Relaxed structures: La2ZnGe

In La2ZnGe, one La atom in 16 was replaced by K, Ca or Gd. All runs used one cell of 32 atoms, in which the atoms and the lattice relaxed.

La2ZnGe (Fm-3m), relaxed in PBEsol:
{"group": "Fm-3m", "cell": {"a": 7.371}, "sites": [["Ge", "4b", 0, 0, 0.5], ["La", "8c", 0.25, 0.25, 0.25], ["Zn", "4a", 0, 0, 0]]}

La2ZnGe (Fm-3m), relaxed in HSE06:
{"group": "Fm-3m", "cell": {"a": 7.495}, "sites": [["Ge", "4b", 0, 0, 0.5], ["La", "8c", 0.25, 0.25, 0.25], ["Zn", "4a", 0, 0, 0]]}

K substituting for La in La2ZnGe (Fm-3m), 1 in 16, relaxed in PBEsol:
{"group": "F-43m", "cell": {"a": 14.771}, "sites": [["Ge", "16e", 0.124, 0.124, 0.376], ["Ge", "16e", 0.1279, 0.1279, 0.8721], ["K", "4a", 0, 0, 0], ["La", "4b", 0, 0, 0.5], ["La", "4c", 0.25, 0.25, 0.25], ["La", "4d", 0.25, 0.25, 0.75], ["La", "24f", 0, 0, 0.2429], ["La", "24g", 0.0005, 0.25, 0.25], ["Zn", "16e", 0.1238, 0.1238, 0.6238], ["Zn", "16e", 0.128, 0.128, 0.128]]}

K substituting for La in La2ZnGe (Fm-3m), 1 in 16, relaxed in r2SCAN:
{"group": "F-43m", "cell": {"a": 15.009}, "sites": [["Ge", "16e", 0.124, 0.124, 0.376], ["Ge", "16e", 0.128, 0.128, 0.872], ["K", "4a", 0, 0, 0], ["La", "4b", 0, 0, 0.5], ["La", "4c", 0.25, 0.25, 0.25], ["La", "4d", 0.25, 0.25, 0.75], ["La", "24f", 0, 0, 0.2417], ["La", "24g", 0.0001, 0.25, 0.25], ["Zn", "16e", 0.1235, 0.1235, 0.6235], ["Zn", "16e", 0.1282, 0.1282, 0.1282]]}

K substituting for La in La2ZnGe (Fm-3m), 1 in 16, relaxed in HSE06:
{"group": "F-43m", "cell": {"a": 15.026}, "sites": [["Ge", "16e", 0.1242, 0.1242, 0.3758], ["Ge", "16e", 0.128, 0.128, 0.872], ["K", "4a", 0, 0, 0], ["La", "4b", 0, 0, 0.5], ["La", "4c", 0.25, 0.25, 0.25], ["La", "4d", 0.25, 0.25, 0.75], ["La", "24f", 0, 0, 0.2417], ["La", "24g", 0.0002, 0.25, 0.75], ["Zn", "16e", 0.1238, 0.1238, 0.6238], ["Zn", "16e", 0.1277, 0.1277, 0.1277]]}

Ca substituting for La in La2ZnGe (Fm-3m), 1 in 16, relaxed in PBEsol:
{"group": "F-43m", "cell": {"a": 14.724}, "sites": [["Ca", "4a", 0, 0, 0], ["Ge", "16e", 0.1238, 0.1238, 0.8762], ["Ge", "16e", 0.124, 0.124, 0.376], ["La", "4b", 0, 0, 0.5], ["La", "4c", 0.25, 0.25, 0.25], ["La", "4d", 0.25, 0.25, 0.75], ["La", "24f", 0, 0, 0.2459], ["La", "24g", 0.0007, 0.25, 0.25], ["Zn", "16e", 0.1239, 0.1239, 0.1239], ["Zn", "16e", 0.1245, 0.1245, 0.6245]]}

Ca substituting for La in La2ZnGe (Fm-3m), 1 in 16, relaxed in r2SCAN:
{"group": "F-43m", "cell": {"a": 14.958}, "sites": [["Ca", "4a", 0, 0, 0], ["Ge", "16e", 0.1236, 0.1236, 0.8764], ["Ge", "16e", 0.124, 0.124, 0.376], ["La", "4b", 0, 0, 0.5], ["La", "4c", 0.25, 0.25, 0.25], ["La", "4d", 0.25, 0.25, 0.75], ["La", "24f", 0, 0, 0.2451], ["La", "24g", 0.0002, 0.25, 0.25], ["Zn", "16e", 0.1243, 0.1243, 0.1243], ["Zn", "16e", 0.1245, 0.1245, 0.6245]]}

Ca substituting for La in La2ZnGe (Fm-3m), 1 in 16, relaxed in HSE06:
{"group": "F-43m", "cell": {"a": 14.974}, "sites": [["Ca", "4a", 0, 0, 0], ["Ge", "16e", 0.1238, 0.1238, 0.8762], ["Ge", "16e", 0.1241, 0.1241, 0.3759], ["La", "4b", 0, 0, 0.5], ["La", "4c", 0.25, 0.25, 0.25], ["La", "4d", 0.25, 0.25, 0.75], ["La", "24f", 0, 0, 0.2449], ["La", "24g", 0.0001, 0.25, 0.75], ["Zn", "16e", 0.1243, 0.1243, 0.1243], ["Zn", "16e", 0.1245, 0.1245, 0.6245]]}

Gd substituting for La in La2ZnGe (Fm-3m), 1 in 16, spin-polarized, relaxed in PBEsol:
{"group": "F-43m", "cell": {"a": 14.705}, "sites": [["Gd", "4a", 0, 0, 0], ["Ge", "16e", 0.1228, 0.1228, 0.8772], ["Ge", "16e", 0.1246, 0.1246, 0.3754], ["La", "4b", 0, 0, 0.5], ["La", "4c", 0.25, 0.25, 0.25], ["La", "4d", 0.25, 0.25, 0.75], ["La", "24f", 0, 0, 0.2492], ["La", "24g", 0.0004, 0.25, 0.25], ["Zn", "16e", 0.1225, 0.1225, 0.1225], ["Zn", "16e", 0.125, 0.125, 0.625]]}

Gd substituting for La in La2ZnGe (Fm-3m), 1 in 16, spin-polarized, relaxed in r2SCAN:
{"group": "F-43m", "cell": {"a": 14.941}, "sites": [["Gd", "4a", 0, 0, 0], ["Ge", "16e", 0.1226, 0.1226, 0.8774], ["Ge", "16e", 0.1245, 0.1245, 0.3755], ["La", "4b", 0, 0, 0.5], ["La", "4c", 0.25, 0.25, 0.25], ["La", "4d", 0.25, 0.25, 0.75], ["La", "24f", 0, 0, 0.2487], ["La", "24g", 0.0004, 0.25, 0.25], ["Zn", "16e", 0.1227, 0.1227, 0.1227], ["Zn", "16e", 0.1251, 0.1251, 0.6251]]}

Gd substituting for La in La2ZnGe (Fm-3m), 1 in 16, spin-polarized, relaxed in HSE06:
{"group": "F-43m", "cell": {"a": 14.955}, "sites": [["Gd", "4a", 0, 0, 0], ["Ge", "16e", 0.1229, 0.1229, 0.8771], ["Ge", "16e", 0.1245, 0.1245, 0.3755], ["La", "4b", 0, 0, 0.5], ["La", "4c", 0.25, 0.25, 0.25], ["La", "4d", 0.25, 0.25, 0.75], ["La", "24f", 0, 0, 0.2486], ["La", "24g", 0.0003, 0.25, 0.25], ["Zn", "16e", 0.1231, 0.1231, 0.1231], ["Zn", "16e", 0.1249, 0.1249, 0.6249]]}
